Relaxed structures: GaAl5As6

In GaAl5As6, a fraction x of the Al atoms was replaced by B. Every composition used one cell of 12 atoms with 5 of these sites, and the atoms and the lattice relaxed.

GaB5As6 (Cm), relaxed in PBE (GPAW):
{"group": "Cm", "cell": {"a": 13.142, "b": 3.485, "c": 8.397, "beta": 105.91}, "sites": [["As", "2a", 0.0698, 0.5, 0.768], ["As", "2a", 0.1873, 0, 0.5159], ["As", "2a", 0.2455, 0, 0.0808], ["As", "2a", 0.351, 0.5, 0.8136], ["As", "2a", 0.4007, 0.5, 0.4308], ["As", "2a", 0.4931, 0, 0.1394], ["B", "2a", 0.0544, 0, 0.6172], ["B", "2a", 0.2283, 0.5, 0.9339], ["B", "2a", 0.2816, 0.5, 0.564], ["B", "2a", 0.3844, 0, 0.2772], ["B", "2a", 0.4422, 0, 0.8834], ["Ga", "2a", 0.1135, 0, 0.2239]]}
